Relaxed structures: Fe2NiGa

The amount of Pt in Fe2NiGa was varied, by putting it in place of one Ni atom in cells of 32 and 16 atoms. In each cell the atoms and the lattice relaxed.

Fe2NiGa (P4/mmm), spin-polarized, relaxed in r2SCAN:
{"group": "P4/mmm", "cell": {"a": 3.537, "c": 3.801}, "sites": [["Fe", "2e", 0, 0.5, 0.5], ["Ga", "1c", 0.5, 0.5, 0], ["Ni", "1a", 0, 0, 0]]}

Fe2NiGa (P4/mmm), spin-polarized, relaxed in HSE06 (doubtful):
{"group": "P4/mmm", "cell": {"a": 3.564, "c": 3.924}, "sites": [["Fe", "2e", 0, 0.5, 0.5], ["Ga", "1c", 0.5, 0.5, 0], ["Ni", "1a", 0, 0, 0]]}

Pt substituting for Ni in Fe2NiGa (P4/mmm), 12.5% Pt, spin-polarized, relaxed in PBEsol:
{"group": "I4/mmm", "cell": {"a": 9.914, "c": 7.591}, "sites": [["Fe", "16k", 0.1248, 0.3752, 0.25], ["Fe", "16m", 0.1276, 0.1276, 0.2548], ["Ga", "8i", 0, 0.2561, 0], ["Ga", "8j", 0, 0.2513, 0.5], ["Ni", "2b", 0, 0, 0.5], ["Ni", "4c", 0, 0.5, 0], ["Ni", "8h", 0.2496, 0.2496, 0], ["Pt", "2a", 0, 0, 0]]}

Pt substituting for Ni in Fe2NiGa (P4/mmm), 12.5% Pt, spin-polarized, relaxed in r2SCAN:
{"group": "I4/mmm", "cell": {"a": 10.063, "c": 7.645}, "sites": [["Fe", "16k", 0.1246, 0.3754, 0.25], ["Fe", "16m", 0.1273, 0.1273, 0.2549], ["Ga", "8i", 0, 0.2556, 0], ["Ga", "8j", 0, 0.2516, 0.5], ["Ni", "2b", 0, 0, 0.5], ["Ni", "4c", 0, 0.5, 0], ["Ni", "8h", 0.2499, 0.2499, 0], ["Pt", "2a", 0, 0, 0]]}

Pt substituting for Ni in Fe2NiGa (P4/mmm), 25% Pt, spin-polarized, relaxed in PBEsol:
{"group": "I4/mmm", "cell": {"a": 7.05, "c": 7.629}, "sites": [["Fe", "16n", 0, 0.2546, 0.2532], ["Ga", "8h", 0.2448, 0.2448, 0.5], ["Ni", "2b", 0, 0, 0.5], ["Ni", "4c", 0, 0.5, 0], ["Pt", "2a", 0, 0, 0]]}

Pt substituting for Ni in Fe2NiGa (P4/mmm), 25% Pt, spin-polarized, relaxed in r2SCAN:
{"group": "I4/mmm", "cell": {"a": 7.163, "c": 7.677}, "sites": [["Fe", "16n", 0, 0.2537, 0.2538], ["Ga", "8h", 0.2458, 0.2458, 0.5], ["Ni", "2b", 0, 0, 0.5], ["Ni", "4c", 0, 0.5, 0], ["Pt", "2a", 0, 0, 0]]}

Pt substituting for Ni in Fe2NiGa (P4/mmm), 25% Pt, spin-polarized, relaxed in HSE06 (doubtful):
{"group": "I4/mmm", "cell": {"a": 7.204, "c": 7.92}, "sites": [["Fe", "16n", 0, 0.2528, 0.2529], ["Ga", "8h", 0.2456, 0.2456, 0.5], ["Ni", "2b", 0, 0, 0.5], ["Ni", "4c", 0, 0.5, 0], ["Pt", "2a", 0, 0, 0]]}
